Computed properties of MgCdC2N4 (R-3m)

MgCdC2N4 was built from MgCN2 (R-3m) by making a 1 + 1 superlattice of Mg and Zn (0001) planes, then replacing Zn by Cd.

Method
We optimised the atoms and lattice with plane-wave PBEsol in VASP, keeping the symmetry. We then ran G0W0@r2SCAN (VASP) on the result. For comparison we relaxed it with the machine-learned potential PET-OMat-S.

Computing times, on virtual CPUs of a shared Intel Xeon server
Method | k-points | One run
PBEsol (VASP) | 9×9×9 | 78 s on 1 CPU
r2SCAN (VASP) | 9×9×9 | 4.3 min on 2 CPUs
mBEEF (VASP) | 9×9×9 | 5.1 min on 2 CPUs
DD-r2SCANH (VASP) | 5×5×5 | 3.3 min on 16 CPUs
HSE06 (VASP) | 5×5×5 | 3 min on 16 CPUs
G0W0@r2SCAN (VASP) | 4×4×4 | 8.7 min on 16 CPUs
evGW0@r2SCAN (VASP) | 4×4×4 | 15 min on 16 CPUs
RPA@r2SCAN (VASP) | n/a | 45 min on 16 CPUs
PET-OMat-S | n/a | under 1 s on 1 CPU
One run is the wall time to compute the 8-atom cell from scratch, at fixed geometry with those k-points, plus any analysis of its bands, orbitals and charges, which differs between methods. One run of DD-r2SCANH (VASP) leaves out the run for its permittivity. Semilocal runs correct the energies, forces and stresses of HSE06 (VASP) for a coarse k-mesh, and a single run's time leaves them out. The RPA's time for a cell covers about twenty starts of its program, on the primitive cell and several k-meshes, which count as one run.

The G0W0@r2SCAN gap is rough, as its basis and k-mesh aren't fully converged. The formation energy's elemental references include diamond-cubic C.

Structure
The crystal is trigonal (R-3m). Its primitive cell in fractional coordinates:
a, b, c = 3.394, 3.394, 9.815 Å; α, β, γ = 90°, 80.04°, 120°
C 0.5058 0.7529 0.7413
C 0.4942 0.2471 0.2587
N 0.4204 0.7102 0.8694
N 0.4086 0.2043 0.3871
N 0.5914 0.7957 0.6129
N 0.5796 0.2898 0.1306
Cd 0 0 0
Mg 0 0.5 0.5

Mg has 6 N at 2.24 Å; Cd has 6 N at 2.33 Å.

Stability
At 0 K, PBEsol finds no imaginary vibration at the zone centre. The RPA's numerical error is about 5 meV per atom in a crystal with a clear gap and 15 in one without, or at times three times that, so it doesn't resolve smaller differences. In RPA@r2SCAN (VASP), at the PBEsol geometry and so with some strain energy, this crystal's formation energy from the elements is −0.261 eV/atom.

Properties
Property | Method and value
Band gap (eV) | PBEsol gives 2.89, G0W0@r2SCAN gives 4.95
Formation energy (eV/atom) | PBEsol gives −0.308, PET-OMat-S gives −0.336
Volume per atom (Å³) | PBEsol gives 12.00, PET-OMat-S gives 12.51
Mean static permittivity | PBEsol gives 10.1
Bulk modulus (GPa) | PBEsol gives 99, PET-OMat-S gives 93
Harmonic-mean electron mass (m_e) | PBEsol gives 0.872

In PBEsol the gap is indirect; the valence edge is mainly N p; the conduction edge is mainly C p and Cd s. The self-consistent evGW0@r2SCAN in the program VASP gives a band gap of 5.04 eV.